Monoclinic BaCaLaN2 from first principles

BaCaLaN2 was built from Ca2LaN2 (R-3m) by replacing 50% of the Ca by Ba in an ordered pattern.

r2SCAN+D3(BJ): meta-GGA DFT (VASP), gave the structure
rev-vdW-DF2: plane-wave DFT (VASP), relaxed for itself
rVV10: plane-wave DFT (Quantum ESPRESSO), at the r2SCAN+D3(BJ) geometry
vdW-DF2: plane-wave DFT (VASP), relaxed for itself

Computing times, on virtual CPUs of a shared Intel Xeon server
Method | k-points | One run
r2SCAN+D3(BJ) (VASP) | 9×5×3 | not given
r2SCAN+D3(BJ) (GPAW) | 9×5×3 | 26 min on 8 CPUs
rev-vdW-DF2 (VASP) | 9×5×3 | not given
rVV10 (Quantum ESPRESSO) | 9×5×3 | not given
vdW-DF2 (VASP) | 9×5×3 | not given
r2SCAN+rVV10 (VASP) | 9×5×3 | not given
One run is the wall time to compute the 10-atom cell from scratch, at fixed geometry with those k-points, plus any analysis of its bands, orbitals and charges, which differs between methods.

vdW-DF2 is the second nonlocal van der Waals functional, made for molecules. The density of states is a broadened average over interpolated bands, and can be 20% or more from the value at the Fermi level itself.

The crystal is monoclinic (P2/m). Its primitive cell in POSCAR format:
BaCaLaN2
1.0
-1.8743 3.2463 0
-5.635 -3.2534 0.2314
1.5857 0.9155 10.1042
N Ba Ca La
4 2 2 2
Direct
0.5 0.8744 0.1492
0 0.3624 0.1484
0.5 0.1256 0.8508
0 0.6376 0.8516
0 0.2614 0.694
0 0.7386 0.306
0.5 0.7732 0.735
0.5 0.2268 0.265
0 0 0
0.5 0.5 0

Its r2SCAN+D3(BJ) energy of mixing from Ca2LaN2 and Ba2LaN2 in the R-3m structure is +11 meV/atom.

Property | Method and value
Formation energy (eV/atom) | r2SCAN+D3(BJ) gives −1.114, rev-vdW-DF2 gives −1.025, vdW-DF2 gives −1.037
Volume per atom (Å³) | r2SCAN+D3(BJ) gives 24.80, rev-vdW-DF2 gives 24.62, vdW-DF2 gives 26.41
Density of states within 0.4 eV of E_F (states/eV per atom) | r2SCAN+D3(BJ) gives 0.25, rev-vdW-DF2 gives 0.31, rVV10 gives 0.31, vdW-DF2 gives 0.29

It has no band gap in r2SCAN+D3(BJ).